Mg3ZnF8 (Cmmm)

The starting structure is that of MgF2 (P4_2/mnm), with 1/4 of the Mg replaced by Zn in one ordered arrangement.

Structure relaxed by PBEsol in the program VASP. Also run on that structure: the hybrid HSE06@PBE (GPAW) and GLLB-SC (GPAW). Relaxed separately: the machine-learned potential SevenNet-l3i5.

Computing times, on virtual CPUs of a shared server
Method | k-points | One run
PBEsol (VASP) | 6×6×5 | not given
GLLB-SC (GPAW) | 6×6×5 | 1.9 min on 2 CPUs
HSE06@PBE (GPAW) | 4×4×3 | 3.8 min on 4 CPUs
SevenNet-l3i5 | n/a | 1 s on 1 CPU
One run is the wall time to compute the 12-atom cell from scratch, at fixed geometry with those k-points, plus any analysis of its bands, orbitals and charges, which differs between methods.

Property | Method and value
Band gap (eV) | PBEsol gives 5.42, HSE06@PBE gives 8.14, GLLB-SC gives 9.85
Formation energy (eV/atom) | PBEsol gives −3.251, SevenNet-l3i5 gives −3.269
Volume per atom (Å³) | PBEsol gives 11.09, SevenNet-l3i5 gives 11.53
Bulk modulus (GPa) | SevenNet-l3i5 gives 90
Harmonic-mean electron mass (m_e) | PBEsol gives 0.534, GLLB-SC gives 0.695

In PBEsol the gap is indirect; the valence edge is mainly F p and Zn d; the conduction edge is mainly Zn s and F s.

At 0 K, SevenNet-l3i5 finds no imaginary vibration in a supercell of 48 atoms.

Orthorhombic, Cmmm (No. 65), with a = 6.569 Å, b = 6.587 Å, c = 6.152 Å
F 8n (0, 0.301, 0.244), 4g (0.197, 0, 0), 4h (0.193, 0, 1/2)
Mg 2b (0, 1/2, 0), 4k (0, 0, 0.248)
Zn 2c (0, 1/2, 1/2)

Mg has 6 F at 1.98 to 2.00 Å; Zn has 6 F at 2.02 to 2.05 Å.